Computed properties of Ti2Ta2CoAl7 (Imm2)

The starting structure is that of TiAl2 (I4_1/amd), with 1/2 of the Ti replaced by Ta and 1/8 of the Al replaced by Co in one ordered arrangement.

Structure relaxed by PBEsol in the program VASP. Also run on that structure: r2SCAN (VASP). Relaxed separately: the machine-learned potential PET-OMat-S.

Computing times, on virtual CPUs of a shared Intel Xeon server
Method | k-points | One run
PBEsol (VASP) | 8×8×8 | not given
r2SCAN (VASP) | 8×8×8 | not given
PET-OMat-S | n/a | under 1 s on 1 CPU
PBEsol+DMFT (w2dynamics) | 10×10×10 | 17 min on 16 CPUs
One run is the wall time to compute the 12-atom cell from scratch, at fixed geometry with those k-points, plus any analysis of its bands, orbitals and charges, which differs between methods. DMFT's k-points and times are for primitive cells, which can have fewer atoms, and one run covers its bands and all the iterations of its loop.

The spins were started parallel, and another order may lie lower.

The crystal is orthorhombic (Imm2). Its primitive cell in fractional coordinates:
a, b, c = 3.913, 3.906, 12.182 Å; α, β, γ = 99.23°, 80.76°, 90°
Al 0.4235 0.5765 0.153
Al 0.2503 0.7497 0.4994
Al 0.7503 0.2497 0.4994
Al 0.8402 0.6598 0.3197
Al 0.66 0.84 0.68
Al 0.5008 0.9992 0.9984
Al 0.5767 0.4233 0.8466
Ti 0.924 0.076 0.1519
Ti 0.0775 0.9225 0.845
Co 0.9952 0.5048 0.0095
Ta 0.1691 0.3309 0.6618
Ta 0.3324 0.1676 0.3352

At 0 K, PET-OMat-S finds no imaginary vibration in a supercell of 48 atoms.

Method | Formation energy (eV/atom) | Spin moment per atom (μB) | Volume per atom (Å³) | Bulk modulus (GPa)
PBEsol | −0.322 | 0.04 | 15.11 | n/a
PET-OMat-S | −0.327 | n/a | 15.52 | 126
r2SCAN | n/a | 0.10 | n/a | n/a

It has no band gap in PBEsol, and the states at the Fermi level are mainly Ti d, Co d and Ta d. The force field EAM has no result, as it relaxes the parent to another structure. Dynamical mean-field theory (PBEsol+DMFT in w2dynamics; U = 7.3 eV and J = 0.88 eV on Co d; U = 3.7 eV and J = 0.57 eV on Ti d) describes the paramagnet at 600 K. Such results depend on U and J. The paramagnet is a Fermi liquid. It has a mass enhancement of 1.3 and no large unscreened d moment.